Relaxed structures: MnFeSeTe

In MnFeSeTe, every Mn atom was replaced by Ni or Cu. Each began in the structure of MnFeSeTe, and the atoms and the lattice relaxed within its symmetry.

MnFeSeTe (Pmm2), spin-polarized, relaxed in rev-vdW-DF2 (VASP):
{"group": "Pmm2", "cell": {"a": 3.579, "b": 3.603, "c": 6.129}, "sites": [["Fe", "1d", 0.5, 0.5, 0.9917], ["Mn", "1a", 0, 0, 0.9874], ["Se", "1b", 0, 0.5, 0.7315], ["Te", "1c", 0.5, 0, 0.2894]]}

CuFeSeTe (Pmm2), held on the lattice of MnFeSeTe, spin-polarized, relaxed in rev-vdW-DF2 (VASP):
{"group": "Pmm2", "cell": {"a": 3.579, "b": 3.603, "c": 6.129}, "sites": [["Cu", "1a", 0, 0, 0.9869], ["Fe", "1d", 0.5, 0.5, 0.9904], ["Se", "1b", 0, 0.5, 0.7288], ["Te", "1c", 0.5, 0, 0.294]]}
